Relaxed structures: MgRh2O4

In MgRh2O4, every Mg atom was replaced by Zn or Cd. Each began in the structure of MgRh2O4, and the atoms and the lattice relaxed within its symmetry.

CdRh2O4 (I41/amd), held on the lattice of MgRh2O4, relaxed in r2SCAN (VASP):
{"group": "I4_1/amd", "origin": 2, "cell": {"a": 6.047, "c": 8.551}, "sites": [["Cd", "4b", 0, 0.25, 0.375], ["O", "16h", 0, 0.0332, 0.7666], ["Rh", "8c", 0, 0, 0]]}

CdRh2O4 (I41/amd), held on the lattice of MgRh2O4, relaxed in PBEsol (Quantum ESPRESSO):
{"group": "I4_1/amd", "origin": 2, "cell": {"a": 6.036, "c": 8.535}, "sites": [["Cd", "4b", 0, 0.25, 0.375], ["O", "16h", 0, 0.0338, 0.7669], ["Rh", "8c", 0, 0, 0]]}
